Relaxed structures from a DFT study of Mg on Al's site in AlN (P63mc)

They can include metastable forms, forms that only their symmetry keeps from distorting, and reference structures, such as a clean host or a free molecule. Many lattices were held, and may come from another functional.

A supercell with the defect (35 Al, 1 Mg and 36 N atoms, charge -1), relaxed in r2SCAN:
72
Lattice="9.3154 0 0 4.6577 8.0673 0 0 0 9.952" pbc="T T T"
Al 3.103 1.78 0.002
Al 6.213 1.78 0.002
Al 4.658 4.482 0.007
Al 7.776 4.486 0.002
Al 10.855 4.486 0.002
Al 6.22 7.18 0.002
Al 12.411 7.18 0.002
N 3.104 1.79 1.911
N 6.207 1.79 1.911
N 4.655 4.48 1.907
N 7.76 4.481 1.911
N 10.865 4.481 1.911
N 6.209 7.168 1.911
N 9.313 7.169 1.904
N 12.417 7.168 1.911
N 9.313 1.791 2.042
Al 1.545 0.9 2.509
Al 4.657 0.897 2.491
Al 7.77 0.9 2.509
Al 3.102 3.584 2.49
Al 6.213 3.584 2.49
Al 9.315 3.577 2.509
Al 4.657 6.278 2.49
Al 7.762 6.274 2.49
Al 10.868 6.274 2.49
N 1.568 0.891 4.414
N 4.66 0.896 4.39
N 7.752 0.891 4.414
N 3.109 3.589 4.39
N 6.211 3.589 4.39
N 9.318 3.603 4.414
N 4.66 6.275 4.39
N 7.767 6.278 4.39
N 10.868 6.278 4.39
Al 3.109 1.793 4.985
Al 6.207 1.793 4.985
Al 9.315 1.793 4.974
Al 4.658 4.482 4.984
Al 7.761 4.485 4.985
Al 10.87 4.485 4.985
Al 6.212 7.168 4.985
Al 9.315 7.171 4.986
Al 12.419 7.168 4.985
N 3.111 1.797 6.872
N 6.199 1.797 6.873
N 9.313 1.791 6.884
N 4.655 4.48 6.883
N 7.75 4.484 6.873
N 10.875 4.484 6.872
N 6.207 7.158 6.872
N 9.313 7.169 6.886
N 12.419 7.158 6.872
Al 1.562 0.891 7.479
Al 4.657 0.9 7.483
Al 7.753 0.891 7.479
Al 3.103 3.584 7.476
Al 6.212 3.584 7.476
Al 9.315 3.596 7.479
Al 4.657 6.276 7.476
Al 7.759 6.272 7.483
Al 10.871 6.272 7.483
N 1.657 0.84 9.329
N 7.663 0.84 9.329
N 9.318 3.705 9.328
N 4.66 0.902 9.375
N 3.109 3.588 9.374
N 6.211 3.588 9.374
N 4.66 6.275 9.374
N 7.762 6.275 9.375
N 10.873 6.275 9.375
Mg 9.316 1.793 9.95
Al 9.315 7.171 9.95

A supercell with the defect (95 Al, 1 Mg and 96 N atoms, charge -1), relaxed in r2SCAN:
192
Lattice="12.4205 0 0 6.2102 10.7565 0 0 0 14.928" pbc="T T T"
Al 3.109 1.78 0.004
Al 6.21 1.794 0.013
Al 9.312 1.78 0.004
Mg 12.421 1.793 -0.001
Al 4.655 4.48 0.009
Al 7.766 4.48 0.009
Al 10.877 4.491 0.004
Al 13.964 4.491 0.004
Al 6.21 7.174 0.009
Al 9.314 7.17 0.012
Al 12.42 7.168 0.005
Al 15.527 7.17 0.012
Al 7.776 9.863 0.004
Al 10.866 9.861 0.005
Al 13.975 9.861 0.005
Al 17.065 9.863 0.004
N 3.109 1.792 1.913
N 6.21 1.794 1.913
N 9.31 1.792 1.913
N 4.658 4.482 1.911
N 7.762 4.482 1.911
N 10.865 4.486 1.913
N 13.975 4.486 1.913
N 6.21 7.17 1.911
N 9.314 7.17 1.913
N 12.42 7.171 1.909
N 15.526 7.17 1.913
N 7.765 9.856 1.913
N 10.868 9.86 1.909
N 13.972 9.86 1.909
N 17.075 9.856 1.912
N 12.42 1.792 2.046
Al 1.547 0.9 2.506
Al 4.656 0.897 2.495
Al 7.765 0.897 2.495
Al 10.873 0.899 2.506
Al 3.101 3.583 2.493
Al 6.21 3.586 2.496
Al 9.32 3.583 2.493
Al 12.421 3.579 2.506
Al 4.658 6.275 2.496
Al 7.763 6.275 2.496
Al 10.868 6.272 2.495
Al 13.973 6.273 2.495
Al 6.21 8.969 2.493
Al 9.314 8.965 2.495
Al 12.42 8.964 2.492
Al 15.527 8.965 2.495
N 1.569 0.887 4.415
N 4.661 0.896 4.397
N 7.76 0.896 4.397
N 10.852 0.887 4.415
N 3.106 3.586 4.398
N 6.211 3.586 4.396
N 9.315 3.586 4.398
N 12.421 3.605 4.415
N 4.659 6.275 4.397
N 7.763 6.275 4.397
N 10.867 6.278 4.397
N 13.974 6.278 4.397
N 6.211 8.964 4.398
N 9.318 8.962 4.397
N 12.421 8.964 4.394
N 15.524 8.962 4.397
Al 3.108 1.792 4.987
Al 6.21 1.793 4.983
Al 9.312 1.791 4.987
Al 12.42 1.793 4.951
Al 4.657 4.482 4.982
Al 7.763 4.482 4.982
Al 10.867 4.485 4.987
Al 13.973 4.485 4.987
Al 6.21 7.172 4.982
Al 9.315 7.171 4.983
Al 12.42 7.171 4.982
Al 15.525 7.171 4.983
Al 7.765 9.858 4.987
Al 10.868 9.86 4.982
Al 13.972 9.86 4.982
Al 17.076 9.858 4.987
N 3.108 1.794 6.886
N 6.21 1.793 6.882
N 9.311 1.794 6.886
N 12.42 1.792 6.868
N 4.659 4.482 6.881
N 7.761 4.482 6.881
N 10.864 4.484 6.886
N 13.976 4.484 6.886
N 6.21 7.169 6.881
N 9.314 7.17 6.882
N 12.42 7.172 6.882
N 15.526 7.17 6.882
N 7.763 9.856 6.886
N 10.868 9.859 6.882
N 13.971 9.859 6.882
N 17.077 9.856 6.886
Al 1.549 0.899 7.464
Al 4.658 0.896 7.472
Al 7.762 0.896 7.472
Al 10.872 0.898 7.464
Al 3.107 3.586 7.471
Al 6.21 3.586 7.472
Al 9.314 3.586 7.471
Al 12.42 3.581 7.464
Al 4.658 6.275 7.472
Al 7.763 6.275 7.472
Al 10.868 6.275 7.472
Al 13.973 6.275 7.472
Al 6.21 8.962 7.471
Al 9.316 8.963 7.472
Al 12.42 8.964 7.474
Al 15.525 8.963 7.472
N 1.552 0.898 9.364
N 4.66 0.895 9.367
N 7.761 0.895 9.367
N 10.87 0.898 9.364
N 3.108 3.588 9.364
N 6.211 3.586 9.37
N 9.313 3.588 9.364
N 12.421 3.584 9.364
N 4.658 6.275 9.37
N 7.763 6.275 9.37
N 10.869 6.278 9.367
N 13.973 6.278 9.367
N 6.211 8.961 9.364
N 9.318 8.963 9.367
N 12.421 8.964 9.372
N 15.523 8.963 9.367
Al 3.105 1.794 9.956
Al 6.21 1.792 9.962
Al 9.315 1.794 9.956
Al 12.42 1.793 9.972
Al 4.657 4.482 9.963
Al 7.764 4.482 9.963
Al 10.867 4.481 9.956
Al 13.974 4.481 9.956
Al 6.21 7.172 9.963
Al 9.316 7.171 9.962
Al 12.42 7.17 9.964
Al 15.525 7.171 9.962
Al 7.762 9.86 9.956
Al 10.867 9.861 9.964
Al 13.974 9.861 9.964
Al 17.079 9.86 9.956
N 3.112 1.797 11.843
N 9.307 1.797 11.843
N 10.86 4.486 11.843
N 13.98 4.486 11.843
N 7.762 9.851 11.843
N 17.078 9.851 11.843
N 6.21 1.793 11.857
N 12.42 1.792 11.868
N 4.659 4.482 11.859
N 7.761 4.482 11.859
N 6.21 7.169 11.859
N 9.314 7.17 11.857
N 12.42 7.17 11.86
N 15.526 7.17 11.857
N 10.867 9.86 11.861
N 13.973 9.86 11.861
Al 3.102 3.583 12.45
Al 9.319 3.583 12.45
Al 6.21 8.968 12.45
Al 1.565 0.889 12.46
Al 4.656 0.9 12.454
Al 7.764 0.899 12.454
Al 10.856 0.889 12.46
Al 6.21 3.585 12.452
Al 12.421 3.6 12.46
Al 4.657 6.275 12.452
Al 7.763 6.275 12.452
Al 10.866 6.271 12.454
Al 13.975 6.271 12.454
Al 9.312 8.964 12.454
Al 12.42 8.964 12.454
Al 15.529 8.964 12.454
N 1.663 0.833 14.308
N 10.758 0.833 14.308
N 4.678 0.898 14.349
N 7.743 0.898 14.349
N 3.108 3.587 14.349
N 9.313 3.587 14.349
N 12.421 3.713 14.308
N 10.857 6.291 14.349
N 13.985 6.291 14.349
N 9.324 8.946 14.349
N 15.517 8.946 14.349
N 6.211 8.962 14.348
N 12.421 8.964 14.35
N 6.211 3.589 14.35
N 4.66 6.274 14.35
N 7.761 6.274 14.35

A supercell with the defect (35 Al, 1 Mg and 36 N atoms, charge -1), relaxed in HSE06 with r2SCAN's correction to the forces for the k-mesh:
72
Lattice="9.3133 0 0 4.6567 8.0656 0 0 0 9.9491" pbc="T T T"
Al 3.102 1.779 0.002
Al 6.211 1.779 0.002
Al 4.657 4.481 0.006
Al 7.774 4.486 0.002
Al 10.853 4.486 0.002
Al 6.219 7.178 0.002
Al 12.408 7.178 0.002
N 3.103 1.789 1.911
N 6.205 1.789 1.911
N 4.654 4.479 1.906
N 7.759 4.48 1.911
N 10.863 4.48 1.911
N 6.207 7.167 1.911
N 9.311 7.167 1.903
N 12.414 7.167 1.911
N 9.311 1.79 2.043
Al 1.545 0.9 2.509
Al 4.656 0.896 2.49
Al 7.768 0.9 2.509
Al 3.101 3.583 2.489
Al 6.211 3.583 2.489
Al 9.313 3.576 2.509
Al 4.656 6.276 2.489
Al 7.76 6.273 2.489
Al 10.866 6.273 2.489
N 1.568 0.891 4.414
N 4.659 0.896 4.389
N 7.75 0.891 4.414
N 3.109 3.588 4.389
N 6.21 3.588 4.389
N 9.316 3.602 4.414
N 4.659 6.273 4.389
N 7.766 6.277 4.389
N 10.866 6.277 4.389
Al 3.109 1.793 4.984
Al 6.205 1.793 4.984
Al 9.313 1.793 4.972
Al 4.657 4.481 4.983
Al 7.759 4.484 4.984
Al 10.868 4.484 4.984
Al 6.211 7.166 4.984
Al 9.313 7.17 4.985
Al 12.416 7.166 4.984
N 3.111 1.797 6.871
N 6.197 1.797 6.871
N 9.311 1.79 6.882
N 4.654 4.479 6.881
N 7.748 4.483 6.871
N 10.873 4.483 6.871
N 6.205 7.156 6.871
N 9.311 7.167 6.884
N 12.416 7.156 6.871
Al 1.562 0.89 7.476
Al 4.656 0.9 7.48
Al 7.751 0.89 7.476
Al 3.103 3.584 7.474
Al 6.21 3.584 7.474
Al 9.313 3.596 7.476
Al 4.656 6.275 7.474
Al 7.757 6.271 7.481
Al 10.869 6.271 7.48
N 1.657 0.839 9.326
N 7.661 0.839 9.326
N 9.316 3.705 9.326
N 4.659 0.902 9.373
N 3.108 3.588 9.372
N 6.21 3.588 9.372
N 4.659 6.274 9.372
N 7.761 6.274 9.373
N 10.871 6.274 9.373
Mg 9.314 1.793 9.947
Al 9.313 7.17 9.947

A supercell with the defect (35 Al, 1 Mg and 36 N atoms, charge -1), relaxed in PBEsol with r2SCAN's correction to the forces for the k-mesh:
72
Lattice="9.3391 0 0 4.6695 8.0879 0 0 0 9.9644" pbc="T T T"
Al 3.111 1.785 0.002
Al 6.229 1.785 0.002
Al 4.67 4.494 0.006
Al 7.795 4.498 0.002
Al 10.884 4.498 0.002
Al 6.236 7.198 0.002
Al 12.443 7.198 0.002
N 3.111 1.794 1.915
N 6.222 1.794 1.915
N 4.667 4.491 1.91
N 7.78 4.492 1.915
N 10.893 4.492 1.915
N 6.224 7.186 1.915
N 9.336 7.187 1.907
N 12.448 7.186 1.915
N 9.336 1.795 2.045
Al 1.55 0.902 2.511
Al 4.669 0.899 2.493
Al 7.789 0.902 2.511
Al 3.11 3.593 2.492
Al 6.228 3.593 2.492
Al 9.339 3.587 2.511
Al 4.669 6.293 2.492
Al 7.782 6.29 2.493
Al 10.895 6.29 2.492
N 1.573 0.893 4.42
N 4.672 0.898 4.396
N 7.771 0.893 4.42
N 3.118 3.598 4.396
N 6.227 3.598 4.396
N 9.342 3.613 4.421
N 4.672 6.291 4.396
N 7.788 6.294 4.396
N 10.896 6.294 4.396
Al 3.118 1.798 4.99
Al 6.222 1.798 4.99
Al 9.339 1.798 4.976
Al 4.67 4.494 4.99
Al 7.78 4.497 4.99
Al 10.898 4.497 4.99
Al 6.228 7.186 4.99
Al 9.339 7.19 4.992
Al 12.451 7.186 4.99
N 3.119 1.801 6.882
N 6.214 1.801 6.882
N 9.336 1.795 6.89
N 4.667 4.491 6.893
N 7.769 4.495 6.882
N 10.903 4.495 6.882
N 6.222 7.176 6.882
N 9.336 7.187 6.896
N 12.45 7.176 6.882
Al 1.565 0.893 7.485
Al 4.669 0.902 7.492
Al 7.773 0.893 7.486
Al 3.111 3.593 7.485
Al 6.227 3.593 7.485
Al 9.339 3.605 7.485
Al 4.669 6.292 7.485
Al 7.778 6.288 7.492
Al 10.899 6.288 7.492
N 1.66 0.843 9.341
N 7.685 0.843 9.341
N 9.342 3.714 9.341
N 4.672 0.905 9.389
N 3.117 3.598 9.388
N 6.228 3.598 9.388
N 4.672 6.292 9.388
N 7.782 6.291 9.389
N 10.902 6.291 9.389
Mg 9.34 1.798 9.962
Al 9.339 7.19 9.962
